Computed properties of Rb6BiAs (P4/mmm)

Rb6BiAs was derived from Cs3Bi (Fm-3m) by replacing 50% of the Bi by As in an ordered pattern, then replacing Cs by Rb.

How was it computed?
The geometry is from PBE (GPAW, 500 eV cutoff) under symmetry constraints. Single-point runs followed with the hybrid PBE0 (VASP). Values from the machine-learned potential MACE-MPA-0+D3(BJ) and r2SCAN (our DFT code) follow a separate relaxation.

Computing times, on virtual CPUs of a shared Intel Xeon (Granite Rapids) server
Method | k-points | One run
PBE (GPAW) | 4×4×3 | 2.9 min on 2 CPUs
r2SCAN (our DFT code) | 4×4×3 | not given
PBE0 (VASP) | 2×2×2 | not given
MACE-MPA-0+D3(BJ) | n/a | under 1 s on 1 CPU
One run is the wall time to compute the 8-atom cell from scratch, at fixed geometry with those k-points, plus any analysis of its bands, orbitals and charges, which differs between methods.

A machine-learned potential finds that this structure, once disturbed, distorts and gains at least 7 meV per atom. Spin-orbit coupling is left out of the properties listed below, though the crystal holds Bi.

Where are the atoms?
The crystal is tetragonal (P4/mmm). Its primitive cell in POSCAR format:
Rb6BiAs
1.0
4.4241 -4.4241 0
4.4241 4.4241 0
0 0 8.9719
Rb As Bi
6 1 1
Direct
0 0.5 0.2393
0.5 0 0.7607
0 0.5 0.7607
0.5 0 0.2393
0 0 0.5
0.5 0.5 0
0 0 0
0.5 0.5 0.5

What does the calculation predict?
Property | PBE | PBE0 | MACE-MPA-0+D3(BJ) | r2SCAN
Band gap (eV) | 0.02 | 1.18 | n/a | 0.59
Formation energy (eV/atom) | −0.260 | n/a | −0.304 | −0.414
Volume per atom (Å³) | 43.90 | n/a | 39.73 | 41.64
Bulk modulus (GPa) | 10 | n/a | 15 | 13
Harmonic-mean electron mass (m_e) | n/a | n/a | n/a | 0.125
Harmonic-mean hole mass (m_e) | n/a | n/a | n/a | 1.07
Shear modulus (GPa) | 5 | n/a | 6 | 6
Debye temperature from elasticity (K) | 106 | n/a | 122 | 121

What is known of its stability?
At 0 K, PBE finds a vibration that is very soft or unstable.